Crystal record: HgZn3Te4 (P3m1)

This crystal was modelled from CdZn3Te4 (P3m1; itself made from ZnTe by substitution) by replacing Cd by Hg.

How was it computed?
We optimised the atoms and lattice with plane-wave PBE in VASP, keeping the symmetry. We then ran the hybrid HSE06@PBE (GPAW) on the result. For comparison we relaxed it with the machine-learned potential SevenNet-l3i5+D3(BJ).

Computing times, on virtual CPUs of a shared server
Method | k-points | One run
PBE (VASP) | 6×6×2 | not given
r2SCAN+D3(BJ) (GPAW) | 6×6×2 | 4.7 min on 2 CPUs
HSE06@PBE (GPAW) | 4×4×1 | 80 s on 2 CPUs
SevenNet-l3i5+D3(BJ) | n/a | under 1 s on 1 CPU
One run is the wall time to compute the 8-atom cell from scratch, at fixed geometry with those k-points, plus any analysis of its bands, orbitals and charges, which differs between methods.

Spin-orbit coupling is left out of the properties listed below, though the crystal holds Hg and Te.

Where are the atoms?
data_HgZn3Te4
_symmetry_space_group_name_H-M 'P3m1'
_symmetry_Int_Tables_number 156
_cell_length_a 4.44
_cell_length_b 4.44
_cell_length_c 14.658
_cell_angle_alpha 90
_cell_angle_beta 90
_cell_angle_gamma 120
loop_
_atom_site_label
_atom_site_fract_x
_atom_site_fract_y
_atom_site_fract_z
Zn1 0 0 0.9919
Zn2 0 0 0.5071
Zn3 0.3333 0.6667 0.75
Hg1 0.3333 0.6667 0.2546
Te1 0 0 0.1744
Te2 0.3333 0.6667 0.4484
Te3 0 0 0.6904
Te4 0.3333 0.6667 0.9331

Zn has 4 Te at 2.67 to 2.71 Å; Hg has 4 Te at 2.82 to 2.84 Å.

What does the calculation predict?
Property | PBE | HSE06@PBE | SevenNet-l3i5+D3(BJ)
Band gap (eV) | 0.25 | 1.00 | n/a
Formation energy (eV/atom) | −0.364 | n/a | −0.305
Volume per atom (Å³) | 31.28 | n/a | 29.90
Bulk modulus (GPa) | n/a | n/a | 46

The PBE gap is so narrow that the bands may be crossed or inverted.

What is known of its stability?
At 0 K, SevenNet-l3i5+D3(BJ) finds a vibration that is very soft or unstable.